Crystal record: Cu6SeO5 (Cm)

Cu6SeO5 was built from Cu6SeS5 (Cm; itself made from CuS by substitution) by replacing S by O.

VASP relaxed the cell in PBEsol, with PBE PAW potentials (O, Cu, Se), a 520 eV cutoff, Gaussian smearing of 0.1 eV. A copy was also relaxed with rSCAN (GPAW).

Computing times, on virtual CPUs of a shared Intel Xeon server
Method | k-points | One run
PBEsol (VASP) | 12×12×2 | not given
rSCAN (GPAW) | 12×12×2 | 13 min on 8 CPUs
One run is the wall time to compute the 12-atom cell from scratch, at fixed geometry with those k-points, plus any analysis of its bands, orbitals and charges, which differs between methods.

An atom moved by 1.1 Å as the cell relaxed, so its bonds may not be those that it was built with. The cell's proportions changed by 29% as it relaxed. A machine-learned potential finds that this structure, once disturbed, distorts and gains at least 38 meV per atom. The density of states is a broadened average over interpolated bands, and can be 20% or more from the value at the Fermi level itself.

The crystal is monoclinic, Cm (No. 8), with a = 6.206 Å, b = 2.868 Å, c = 16.104 Å, β = 92.5°. Its sites are O 2a (0.606, 0, 0.7572), 2a (0.166, 0, 0.0879), 2a (0.438, 0, 0.2457), 2a (0.873, 0, 0.9150), 2a (0.989, 0, 0.4432); Cu 2a (0.536, 0, 0.6405), 2a (0.466, 0, 0.0809), 2a (0.573, 0, 0.9226), 2a (0.736, 0, 0.2310), 2a (0.460, 0, 0.3620), 2a (0.308, 0, 0.7731); Se 2a (0.851, 0, 0.5409).

Property | Method and value
Formation energy (eV/atom) | PBEsol gives −0.327
Volume per atom (Å³) | PBEsol gives 11.93, rSCAN gives 12.17
Density of states within 0.4 eV of E_F (states/eV per atom) | PBEsol gives 0.76, rSCAN gives 0.73

It has no band gap in PBEsol, and the states at the Fermi level are mainly Cu d and O p. The machine-learned potential MACE-MPA-0 has no result, as it relaxes the crystal to another structure.